Relaxed structures: HfGeTiSiO8

In HfGeTiSiO8 at 10 GPa, every Hf atom was replaced by Zr or Sn. Each began in the structure of HfGeTiSiO8, and the atoms and the lattice relaxed at 10 GPa within its symmetry.

ZrGeTiSiO8 (I-4m2), at 10 GPa, relaxed in PBEsol (VASP):
{"group": "I-4m2", "cell": {"a": 6.391, "c": 6.121}, "sites": [["Ge", "2c", 0, 0.5, 0.25], ["O", "8i", 0, 0.1912, 0.3204], ["O", "8i", 0, 0.3123, 0.9619], ["Si", "2b", 0, 0, 0.5], ["Ti", "2d", 0, 0.5, 0.75], ["Zr", "2a", 0, 0, 0]]}

SnGeTiSiO8 (I-4m2), at 10 GPa, relaxed in PBEsol (VASP):
{"group": "I-4m2", "cell": {"a": 6.263, "c": 6.265}, "sites": [["Ge", "2c", 0, 0.5, 0.25], ["O", "8i", 0, 0.1963, 0.3244], ["O", "8i", 0, 0.3086, 0.9576], ["Si", "2b", 0, 0, 0.5], ["Sn", "2a", 0, 0, 0], ["Ti", "2d", 0, 0.5, 0.75]]}
